Relaxed structures: Ta2MoCN2

In Ta2MoCN2, a fraction x of the C atoms was replaced by Si. Every composition used one cell of 12 atoms with 2 of these sites, and the atoms and the lattice relaxed.

Ta2MoSiN2 (Amm2), relaxed in PBE (VASP):
{"group": "Amm2", "cell": {"a": 2.877, "b": 9.622, "c": 5.822}, "sites": [["Mo", "2a", 0, 0, 0.0757], ["N", "4d", 0, 0.1985, 0.1823], ["Si", "2a", 0, 0, 0.649], ["Ta", "4e", 0.5, 0.2038, 0.4554]]}
